Computed properties of Cd3HgS3Te (Pmm2)

The starting structure is that of CdS (F-43m), with 1/4 of the S replaced by Te and 1/4 of the Cd replaced by Hg in one ordered arrangement.

The geometry is from r2SCAN (our DFT code, 500 eV cutoff) under symmetry constraints. Values from PBEsol (our DFT code) and the machine-learned potential PET-MAD-S 1.6 follow a separate relaxation.

Computing times, on virtual CPUs of a shared AMD EPYC server
Method | k-points | One run
r2SCAN (our DFT code) | 6×6×2 | 65 s on 1 CPU
r2SCAN (VASP) | 6×6×2 | not given
PBEsol (our DFT code) | 6×6×2 | 44 s on 1 CPU
OFR2 (VASP) | 6×6×2 | not given
mBJ (VASP) | 6×6×2 | not given
HSE06 (VASP) | 3×3×1 | not given
PET-MAD-S 1.6 | n/a | under 1 s on 1 CPU
One run is the wall time to compute the 8-atom cell from scratch, at fixed geometry with those k-points, plus any analysis of its bands, orbitals and charges, which differs between methods. Semilocal runs correct the energies, forces and stresses of HSE06 (VASP) for a coarse k-mesh, and a single run's time leaves them out.

The formation energy's elemental references include the S8 molecule.

The crystal is orthorhombic (Pmm2). Its primitive cell in POSCAR format:
Cd3HgS3Te
1.0
4.3086 0 0
0 4.3039 0
0 0 11.9662
S Cd Te Hg
3 3 1 1
Direct
0.5 0 0.6421
0.5 0 0.1057
0 0.5 0.8742
0 0 0.9906
0.5 0.5 0.7591
0 0 0.5252
0 0.5 0.3759
0.5 0.5 0.2271

Hg has 2 S at 2.60 and 2 Te at 2.80 Å.

Method | Formation energy (eV/atom) | Bulk modulus (GPa) | Shear modulus (GPa)
r2SCAN | −0.612 | n/a | n/a
PBEsol | −0.466 | 55 | 15
PET-MAD-S 1.6 | −0.620 | 53 | 16

At 0 K, PBEsol finds no imaginary vibration at the zone centre.